Relaxed structures: SiGe7

Biaxial strain was applied to SiGe7 in the (001) plane. Positive strain is tensile. The atoms and the rest of the lattice relaxed, so that the only stress is the imposed one.

SiGe7 (P-43m), -0.5% biaxial strain in the (001) plane, relaxed in PBE (VASP):
{"group": "P-42m", "cell": {"a": 5.688, "c": 5.73}, "sites": [["Ge", "1b", 0.5, 0.5, 0.5], ["Ge", "2e", 0, 0.5, 0], ["Ge", "4n", 0.2467, 0.2467, 0.7467], ["Si", "1c", 0, 0, 0.5]]}

SiGe7 (P-43m), -1% biaxial strain in the (001) plane, relaxed in PBE (VASP):
{"group": "P-42m", "cell": {"a": 5.659, "c": 5.75}, "sites": [["Ge", "1b", 0.5, 0.5, 0.5], ["Ge", "2e", 0, 0.5, 0], ["Ge", "4n", 0.2467, 0.2467, 0.7467], ["Si", "1c", 0, 0, 0.5]]}

SiGe7 (P-43m), -1.5% biaxial strain in the (001) plane, relaxed in PBE (VASP):
{"group": "P-42m", "cell": {"a": 5.631, "c": 5.77}, "sites": [["Ge", "1b", 0.5, 0.5, 0.5], ["Ge", "2e", 0, 0.5, 0], ["Ge", "4n", 0.2467, 0.2467, 0.7467], ["Si", "1c", 0, 0, 0.5]]}

SiGe7 (P-43m), -1.5% biaxial strain in the (001) plane, other dimensions held, relaxed in PBE (VASP):
{"group": "P-42m", "cell": {"a": 5.631, "c": 5.716}, "sites": [["Ge", "1b", 0.5, 0.5, 0.5], ["Ge", "2e", 0, 0.5, 0], ["Ge", "4n", 0.2467, 0.2467, 0.7468], ["Si", "1c", 0, 0, 0.5]]}
